Trigonal MnIn2SnO6 from first principles

The starting structure is a calculated one from the Alexandria database (agm004949069).

Method
r2SCAN: meta-GGA DFT (VASP), gave the structure
PBEsol: plane-wave DFT (Quantum ESPRESSO), relaxed for itself

Computing times, on virtual CPUs of a shared AMD EPYC server
Method | k-points | One run
r2SCAN (VASP) | 7×7×7 | not given
r2SCAN (GPAW) | 7×7×7 | 7.6 min on 8 CPUs
PBEsol (Quantum ESPRESSO) | 7×7×7 | not given
SCAN+rVV10 (VASP) | 7×7×7 | not given
HSE06 (VASP) | 6×6×6 | not given
PBEsol+DMFT (w2dynamics) | 8×8×8 | not given
One run is the wall time to compute the 10-atom cell from scratch, at fixed geometry with those k-points, plus any analysis of its bands, orbitals and charges, which differs between methods. HSE06 (VASP) takes its exact exchange from every second k-point along each axis. DMFT's k-points and times are for primitive cells, which can have fewer atoms, and one run covers its bands and all the iterations of its loop.

r2SCAN tends to overstate a metal's moments. r2SCAN often misses the gap of magnetic compounds like this one. The formation energy's elemental references include antiferromagnetic fcc Mn. Bulk MnIn2SnO6 was computed with parallel spins. At its relaxed geometry under PBEsol, one antiparallel start ends within 15 meV per magnetic atom, so the true order is left open.

Structure
The crystal is trigonal (R3). Its primitive cell in JSON:
{"lattice_angstrom": [[2.7248, 1.5732, 4.828], [-2.7248, 1.5732, 4.828], [0.0, -3.1464, 4.828]], "species": ["O", "O", "O", "O", "O", "O", "Mn", "In", "In", "Sn"], "fractional": [[0.1035, 0.6855, 0.3893], [0.6855, 0.3893, 0.1035], [0.3893, 0.1035, 0.6855], [0.2049, 0.5918, 0.871], [0.5918, 0.871, 0.2049], [0.871, 0.2049, 0.5918], [0.0006, 0.0006, 0.0006], [0.7838, 0.7838, 0.7838], [0.2803, 0.2803, 0.2803], [0.4907, 0.4907, 0.4907]]}

Stability
At 0 K, the machine-learned potential PET-OMat-S finds no imaginary vibration in a supercell of 80 atoms.

Properties
Property | r2SCAN | PBEsol
Formation energy (eV/atom) | −1.881 | −1.608
Spin moment per atom (μB) | 0.50 | 0.49
Volume per atom (Å³) | 12.42 | 12.25

It has no band gap in r2SCAN, and the states at the Fermi level are mainly Mn d and O p. Dynamical mean-field theory (PBEsol+DMFT in w2dynamics; U = 6.8 eV and J = 0.76 eV on Mn d; a static U of 8 eV on O p) describes the paramagnet at 600 K. Such results depend on U and J, and a gap is typically 0.6 eV off. The paramagnet is an insulator, whose gap is set by a wide band with few states. It has a gap of about 1.9 eV and unscreened d moments of up to 4.8 μB.